Au2Cu2InBi (I4mm)

Au2Cu2InBi was built from Au2Cu2InSn (I4mm; itself made from CuAuSn by substitution) by replacing Sn by Bi.

Method
Structure relaxed by r2SCAN in the program VASP. Relaxed separately: PBEsol (VASP) and the machine-learned potential MACE-MPA-0.

Computing times, on virtual CPUs of a shared server
Method | k-points | One run
r2SCAN (VASP) | 10×10×10 | not given
r2SCAN (GPAW) | 10×10×10 | 7.2 min on 8 CPUs
PBEsol (VASP) | 10×10×10 | not given
revTPSS (VASP) | 10×10×10 | not given
MACE-MPA-0 | n/a | under 1 s on 1 CPU
One run is the wall time to compute the 6-atom cell from scratch, at fixed geometry with those k-points, plus any analysis of its bands, orbitals and charges, which differs between methods.

The density of states is a broadened average over interpolated bands, and can be 20% or more from the value at the Fermi level itself.

Properties
Property | Method and value
Formation energy (eV/atom) | r2SCAN gives −0.048, PBEsol gives −0.056, MACE-MPA-0 gives −0.049
Volume per atom (Å³) | r2SCAN gives 18.99, PBEsol gives 18.51, MACE-MPA-0 gives 19.71
Bulk modulus (GPa) | MACE-MPA-0 gives 75
Density of states at E_F (states/eV per atom) | r2SCAN gives 0.32, PBEsol gives 0.33

It has no band gap in r2SCAN.

Stability
At 0 K, MACE-MPA-0 finds a vibration that is very soft or unstable.

Structure
data_Au2Cu2InBi
_symmetry_space_group_name_H-M 'I4mm'
_symmetry_Int_Tables_number 107
_cell_length_a 4.181
_cell_length_b 4.181
_cell_length_c 13.038
_cell_angle_alpha 90
_cell_angle_beta 90
_cell_angle_gamma 90
loop_
_atom_site_label
_atom_site_fract_x
_atom_site_fract_y
_atom_site_fract_z
Cu1 0 0.5 0.4974
In1 0 0 0.343
Bi1 0 0 0.6581
Au1 0 0 0.1264
Au2 0 0 0.8778